Relaxed structures from a DFT study of interstitial Zn in WO3 (P21/c)

They can include metastable forms and reference structures, such as a clean host or a free molecule. Learned potentials proposed many of the starting structures, and made any amorphous part.

A periodic cell (O120W40Zn, charge +2), relaxed in r2SCAN:
161
Lattice="5.0934 -10.3897 7.7434 -10.3788 -5.1948 -7.7494 5.4774 -10.3897 -7.7316" pbc="T T T"
W -3.754 -14.198 -13.766
O -3.695 -14.622 -11.66
O -1.081 -16.489 -11.58
O -6.384 -11.326 -11.565
O -0.004 -18.381 -9.928
O -2.608 -18.007 -9.941
W 1.462 -14.275 -9.928
W -3.77 -14.189 -9.948
O -5.277 -13.177 -9.948
O 0.01 -13.195 -9.907
O -2.591 -12.812 -9.916
W -1.094 -21.981 -9.399
O -2.255 -20.587 -9.441
W -1.137 -16.827 -9.404
O -4.848 -15.781 -9.411
O 0.434 -15.809 -9.433
O -2.251 -15.405 -9.41
W -6.386 -11.593 -9.399
W -1.085 -11.593 -9.388
O -4.859 -10.591 -9.446
O -7.551 -10.195 -9.376
O -2.243 -10.201 -9.419
O 1.489 -19.176 -7.778
O -3.803 -13.961 -7.779
O 1.482 -13.954 -7.771
O -3.814 -8.765 -7.791
O -1.164 -22.371 -7.685
O -1.15 -17.218 -7.696
O -6.405 -12.014 -7.695
O -1.156 -12.004 -7.683
O 4.128 -12.044 -7.676
O -6.441 -6.879 -7.727
Zn -9.031 -6.431 -7.733
O -8.078 -5.505 -6.249
W 1.422 -19.598 -6.074
O -0.087 -15.382 -6.051
O 5.202 -15.353 -6.085
W -3.858 -14.397 -6.077
W 1.397 -14.33 -6.059
O -5.395 -10.171 -6.053
O 5.207 -10.185 -6.078
W 1.403 -9.18 -6.073
W -3.893 -9.145 -6.077
O 2.587 -20.995 -6.035
O -0.094 -20.572 -6.047
O -2.687 -15.773 -6.046
O 2.595 -15.741 -6.024
O 2.595 -10.553 -6.042
O -2.708 -10.548 -6.035
O -0.104 -10.176 -6.048
O 0.316 -23.14 -5.565
O -2.332 -18.368 -5.558
O 0.356 -17.979 -5.555
O 0.324 -12.765 -5.565
O -2.348 -7.955 -5.551
O -4.967 -7.553 -5.585
O 0.35 -7.565 -5.558
O 2.984 -23.629 -5.536
W -1.346 -22.064 -5.541
O 2.95 -18.372 -5.533
W -1.164 -16.981 -5.525
W 4.041 -16.946 -5.527
O -2.356 -13.174 -5.526
O 2.938 -13.149 -5.518
O -4.931 -12.776 -5.535
O 5.634 -12.726 -5.522
W -6.442 -11.79 -5.541
W -1.231 -11.764 -5.521
W 4.086 -11.75 -5.485
O -7.606 -8.002 -5.482
O 2.938 -7.972 -5.532
W -6.52 -6.556 -5.543
W -1.185 -6.577 -5.517
O 1.404 -19.813 -3.916
O -3.938 -14.661 -3.883
O 1.386 -14.599 -3.906
O 6.64 -14.603 -3.94
O -3.901 -9.387 -3.924
O 1.375 -9.405 -3.909
O -3.915 -4.224 -3.91
O 4.04 -21.77 -3.814
O -1.224 -16.557 -3.816
O 4.049 -16.536 -3.822
O -6.55 -11.369 -3.839
O -1.257 -11.365 -3.813
O 4.04 -11.32 -3.786
O -1.219 -6.156 -3.81
W 1.335 -19.403 -2.211
W 6.599 -19.372 -2.19
O -0.188 -18.398 -2.215
O 5.076 -18.388 -2.174
O -2.802 -17.986 -2.176
O 2.491 -17.992 -2.174
O 7.762 -17.987 -2.162
W -3.982 -14.222 -2.184
W 1.338 -14.17 -2.203
W 6.583 -14.214 -2.206
O -5.507 -13.237 -2.16
O -0.191 -13.193 -2.178
O 5.097 -13.185 -2.169
O -2.801 -12.848 -2.18
O 2.503 -12.785 -2.18
W -3.956 -8.991 -2.215
W 1.316 -9.002 -2.202
O -0.19 -7.977 -2.173
O -2.789 -7.603 -2.173
O 2.491 -7.609 -2.166
W 1.328 -3.813 -2.215
O -0.184 -2.806 -2.177
O -2.796 -2.416 -2.149
O 5.544 -20.997 -1.676
O 8.161 -20.575 -1.66
W -1.227 -16.798 -1.688
O 0.277 -15.795 -1.668
O 5.538 -15.796 -1.698
O 2.857 -15.385 -1.675
W -1.294 -11.607 -1.654
O -5.048 -10.602 -1.713
O 0.224 -10.591 -1.692
O -2.462 -10.225 -1.691
O 2.836 -10.191 -1.651
O -2.437 -4.999 -1.685
W 3.987 -16.791 -1.649
O -2.431 -15.425 -1.625
W 3.998 -11.573 -1.625
W -1.272 -6.392 -1.647
O 0.249 -5.367 -1.616
O -4.934 -15.899 -1.469
O 6.562 -13.938 -0.055
O 6.564 -19.157 -0.038
O -4.005 -13.888 -0.015
O 1.313 -13.947 -0.041
O 1.266 -8.771 -0.033
O 1.304 -3.258 0.041
O 3.956 -17.192 0.058
O -1.339 -12.017 0.055
O 3.933 -12 0.078
O -1.354 -6.807 0.056
O 2.385 -5.361 1.62
O 2.406 -15.749 1.704
O 7.651 -15.734 1.722
O -0.302 -15.355 1.657
O 5.002 -15.357 1.687
W 1.219 -14.377 1.659
W 6.424 -14.241 1.668
O -0.292 -10.181 1.709
O 4.994 -10.174 1.696
W 1.177 -9.107 1.682
W 1.233 -3.996 1.731
O 2.389 -10.55 1.751
O 0.17 -12.767 2.194
O 5.428 -12.738 2.171
W -1.362 -11.787 2.213
W 3.814 -11.706 2.24
O 2.75 -7.966 2.165
O 0.145 -7.554 2.166
O 2.755 -13.158 2.252
O 6.481 -14.608 3.83
O 1.188 -9.393 3.835
O 3.896 -11.327 3.963
W 3.703 -11.662 6.078

A periodic cell (O48W16Zn, charge +2), relaxed in HSE06:
65
Lattice="0 -10.3897 0 10.5708 0 0.0118 5.0934 -5.1948 7.7434" pbc="T T T"
O 1.324 -8.74 0.026
O 3.988 -1.647 0.02
O 9.262 -6.79 0.057
O 9.257 -1.592 0.09
Zn 3.623 -9.155 0.185
O 4.956 -10.079 1.504
W 6.608 -9.17 1.649
W 1.283 -4.035 1.644
O 2.471 -10.477 1.651
O 10.309 -10.217 1.745
O 2.507 -5.358 1.656
O 7.718 -5.306 1.748
O 10.365 -5.053 1.721
O 5.046 -5.021 1.667
W 6.414 -3.85 1.669
O 7.707 -10.568 1.75
W 11.649 -9.04 1.763
O 5.459 -7.585 2.143
O 5.429 -2.342 2.1
W 9.227 -11.846 2.221
W 3.801 -11.698 2.174
O 2.781 -7.973 2.151
O 8.035 -7.946 2.174
O 10.677 -7.579 2.197
W 3.958 -6.592 2.234
W 9.055 -6.441 2.217
O 8.024 -2.778 2.192
O 2.73 -2.732 2.164
O 10.716 -2.45 2.168
O 6.462 -9.393 3.826
O 11.796 -9.416 3.846
O 6.491 -4.257 3.844
O 11.824 -4.24 3.809
O 3.894 -11.381 3.876
O 9.19 -11.438 3.939
O 3.904 -6.223 3.923
O 9.095 -6.153 3.938
O 10.254 -13.221 5.543
O 7.607 -12.841 5.498
W 6.434 -9.002 5.53
W 6.529 -3.883 5.541
W 11.76 -3.83 5.502
O 4.974 -13.228 5.637
O 12.95 -12.871 5.553
W 11.879 -9.106 5.567
O 4.935 -8.005 5.604
O 10.255 -8.02 5.614
O 12.934 -7.675 5.596
O 7.61 -7.619 5.574
W 9.121 -11.612 6.013
O 5.316 -10.589 6.022
O 13.202 -10.313 6.009
O 10.608 -5.39 6.048
O 13.219 -5.093 6.037
W 14.493 -11.724 6.092
O 10.578 -10.587 6.092
O 7.924 -10.279 6.064
W 9.231 -6.571 6.051
W 14.432 -6.411 6.13
O 5.358 -5.412 6.072
O 8.017 -4.932 6.255
O 11.762 -13.989 7.696
O 9.045 -12.327 7.69
O 6.409 -8.832 7.694
O 11.69 -8.801 7.706

A periodic cell (O48W16Zn, charge +1, net moment 1 μB), relaxed in HSE06:
65
Lattice="0 -10.3897 0 10.5708 0 0.0118 5.0934 -5.1948 7.7434" pbc="T T T"
O 9.308 -6.799 0.049
O 9.231 -1.599 0.079
Zn 3.689 -9.182 0.243
O 4.973 -10.142 1.518
O 2.477 -10.484 1.604
W 6.645 -9.054 1.663
W 11.703 -9.062 1.737
O 2.51 -5.332 1.677
O 7.747 -5.319 1.713
O 5.077 -5.078 1.702
W 1.313 -3.902 1.661
W 6.493 -3.891 1.665
O 7.712 -10.543 1.76
O 10.337 -10.269 1.76
O 10.399 -5.066 1.768
O 2.722 -7.958 2.122
O 8.009 -7.912 2.132
O 5.379 -7.651 2.124
O 2.702 -2.686 2.148
O 5.367 -2.432 2.134
W 9.178 -11.769 2.219
W 3.894 -11.666 2.179
O 10.628 -7.656 2.231
W 3.912 -6.517 2.228
W 9.174 -6.388 2.22
O 7.965 -2.752 2.196
O 10.636 -2.491 2.158
O 6.478 -9.383 3.834
O 11.844 -4.226 3.823
O 3.903 -11.357 3.886
O 9.166 -11.417 3.949
O 11.817 -9.457 3.858
O 3.875 -6.218 3.929
O 9.099 -6.141 3.949
O 6.531 -4.309 3.869
O 10.242 -13.214 5.513
O 7.585 -12.831 5.486
W 6.43 -8.994 5.531
W 11.751 -3.817 5.509
O 4.966 -13.241 5.602
O 12.942 -12.86 5.571
W 11.891 -9.127 5.568
O 4.923 -8.011 5.597
O 10.253 -8.034 5.586
O 12.92 -7.678 5.59
O 7.6 -7.608 5.58
W 6.548 -3.897 5.553
W 9.111 -11.61 6.007
O 5.331 -10.595 6.019
O 13.218 -10.314 6.026
W 9.246 -6.587 6.037
O 10.613 -5.397 6.04
O 13.215 -5.084 6.041
W 14.517 -11.738 6.082
O 10.578 -10.603 6.102
O 7.921 -10.266 6.071
W 14.42 -6.411 6.124
O 5.349 -5.426 6.077
O 8.025 -4.918 6.282
O 11.722 -13.98 7.682
O 6.352 -13.937 7.74
O 9.023 -12.341 7.664
O 6.399 -8.81 7.691
O 11.676 -8.812 7.697
O 9.1 -6.868 7.746

A periodic cell (O48W16Zn, charge +2), relaxed in DD-RSH-CAM:
65
Lattice="0 -10.3897 0 10.5708 0 0.0118 5.0934 -5.1948 7.7434" pbc="T T T"
O 1.336 -8.773 0.047
O 9.27 -6.734 0.046
O 4.006 -1.61 0.008
O 9.25 -1.532 0.08
Zn 3.577 -9.158 0.207
O 4.989 -10.098 1.53
W 6.605 -9.171 1.645
O 2.516 -10.442 1.661
O 2.542 -5.323 1.711
O 5.082 -5.048 1.702
W 1.286 -4.041 1.653
W 6.406 -3.85 1.669
O 7.734 -10.525 1.797
O 10.35 -10.248 1.772
W 11.638 -9.037 1.778
O 7.756 -5.258 1.783
O 10.406 -5.088 1.764
O 2.759 -7.944 2.125
O 8.003 -7.898 2.134
O 5.431 -7.607 2.107
O 2.696 -2.693 2.122
O 10.672 -2.484 2.126
O 5.396 -2.374 2.074
W 9.221 -11.849 2.217
W 3.795 -11.695 2.165
O 10.639 -7.613 2.169
W 3.956 -6.596 2.237
W 9.044 -6.43 2.218
O 7.985 -2.733 2.159
O 6.465 -9.337 3.843
O 11.823 -4.182 3.815
O 9.196 -11.483 3.926
O 3.887 -11.419 3.857
O 11.798 -9.37 3.853
O 3.91 -6.274 3.916
O 9.092 -6.196 3.932
O 6.492 -4.234 3.859
O 7.634 -12.875 5.51
W 6.444 -8.997 5.536
W 6.539 -3.89 5.544
W 11.766 -3.825 5.502
O 10.294 -13.185 5.564
O 12.989 -12.915 5.591
W 11.888 -9.119 5.572
O 4.98 -7.968 5.649
O 10.296 -7.987 5.638
O 7.648 -7.655 5.613
O 12.974 -7.73 5.642
O 5.011 -13.196 5.672
W 9.114 -11.617 6.006
O 5.268 -10.553 5.984
O 13.156 -10.363 5.969
O 7.883 -10.322 6.025
W 9.245 -6.571 6.047
O 5.318 -5.376 6.045
O 10.578 -5.363 6.008
O 13.185 -5.139 5.98
W 14.503 -11.727 6.089
O 10.534 -10.561 6.062
W 14.43 -6.408 6.127
O 7.989 -4.954 6.237
O 11.774 -14.038 7.7
O 9.033 -12.301 7.67
O 6.408 -8.894 7.709
O 11.68 -8.848 7.715

A periodic cell (O48W16Zn, charge +1, net moment 1 μB), relaxed in DD-RSH-CAM:
65
Lattice="0 -10.3897 0 10.5708 0 0.0118 5.0934 -5.1948 7.7434" pbc="T T T"
O 1.262 -8.787 0.014
O 9.319 -6.742 0.04
O 9.22 -1.538 0.071
Zn 3.659 -9.171 0.295
O 2.517 -10.45 1.624
O 5.011 -10.173 1.563
W 6.643 -9.058 1.66
W 11.687 -9.062 1.747
O 2.535 -5.307 1.732
O 5.106 -5.11 1.74
W 1.313 -3.907 1.666
W 6.484 -3.893 1.667
O 7.743 -10.505 1.801
O 10.379 -10.301 1.792
O 7.774 -5.283 1.754
O 10.43 -5.101 1.813
O 2.711 -7.939 2.065
O 7.977 -7.874 2.083
O 5.345 -7.68 2.07
O 2.669 -2.654 2.096
O 5.329 -2.471 2.105
O 10.596 -2.524 2.107
W 9.171 -11.78 2.21
W 3.893 -11.669 2.174
O 10.597 -7.686 2.198
W 3.912 -6.52 2.227
W 9.165 -6.383 2.221
O 7.93 -2.717 2.158
O 6.476 -9.313 3.844
O 11.84 -4.158 3.826
O 9.171 -11.474 3.932
O 3.896 -11.41 3.872
O 11.822 -9.404 3.862
O 3.882 -6.287 3.923
O 9.092 -6.194 3.942
O 6.531 -4.277 3.884
O 10.281 -13.179 5.546
O 7.617 -12.863 5.511
W 6.439 -8.983 5.536
W 11.757 -3.806 5.512
O 5.004 -13.204 5.642
O 12.976 -12.896 5.614
W 11.899 -9.138 5.57
O 4.964 -7.976 5.647
O 10.293 -7.995 5.618
O 12.956 -7.725 5.639
O 7.634 -7.638 5.624
W 6.562 -3.905 5.56
W 9.104 -11.607 5.996
O 5.29 -10.56 5.978
O 13.177 -10.358 5.987
O 7.887 -10.3 6.023
W 9.261 -6.58 6.033
O 5.306 -5.389 6.048
O 10.578 -5.358 6.001
O 13.18 -5.125 5.988
W 14.53 -11.739 6.081
O 10.536 -10.565 6.063
W 14.412 -6.404 6.12
O 7.994 -4.941 6.265
O 9.022 -12.293 7.646
O 11.722 -14.037 7.686
O 6.403 -8.879 7.703
O 11.669 -8.866 7.707
O 9.122 -6.812 7.734
